Crystal record: LiMg6InO8 (P4/mmm)

LiMg6InO8 was built from LiMg6GaO8 (P4/mmm) by replacing Ga by In.

PBE: plane-wave DFT (VASP), gave the structure
MACE-MPA-0: machine-learned potential, relaxed for itself
r2SCAN+rVV10: meta-GGA DFT (VASP), at the PBE geometry

Computing times, on virtual CPUs of a shared server
Method | k-points | One run
PBE (VASP) | 8×8×4 | 4.4 min on 1 CPU
r2SCAN+rVV10 (VASP) | 8×8×4 | 5.3 min on 2 CPUs
MACE-MPA-0 | n/a | under 1 s on 1 CPU
One run is the wall time to compute the 16-atom cell from scratch, at fixed geometry with those k-points, plus any analysis of its bands, orbitals and charges, which differs between methods.

The crystal is tetragonal (P4/mmm). Its primitive cell in POSCAR format:
LiMg6InO8
1.0
4.3052 0 0
0 4.3052 0
0 0 8.681
Li O Mg In
1 8 6 1
Direct
0 0 0
0 0 0.2539
0 0 0.7461
0.5 0.5 0.2535
0.5 0.5 0.7465
0 0.5 0
0 0.5 0.5
0.5 0 0
0.5 0 0.5
0.5 0.5 0
0.5 0.5 0.5
0 0.5 0.2304
0 0.5 0.7696
0.5 0 0.2304
0.5 0 0.7696
0 0 0.5

Li has 6 O at 2.15 to 2.20 Å; Mg has 6 O at 2.00 to 2.34 Å; In has 6 O at 2.14 to 2.15 Å.

Property | Method and value
Band gap (eV) | PBE gives 2.22, r2SCAN+rVV10 gives 2.83
Formation energy (eV/atom) | PBE gives −2.429
Volume per atom (Å³) | PBE gives 10.06, MACE-MPA-0 gives 10.12
Bulk modulus (GPa) | MACE-MPA-0 gives 148
Harmonic-mean electron mass (m_e) | PBE gives 0.380, r2SCAN+rVV10 gives 0.406

In PBE the gap is indirect; the valence edge is mainly O p.

At 0 K, MACE-MPA-0 finds no imaginary vibration in a supercell of 64 atoms.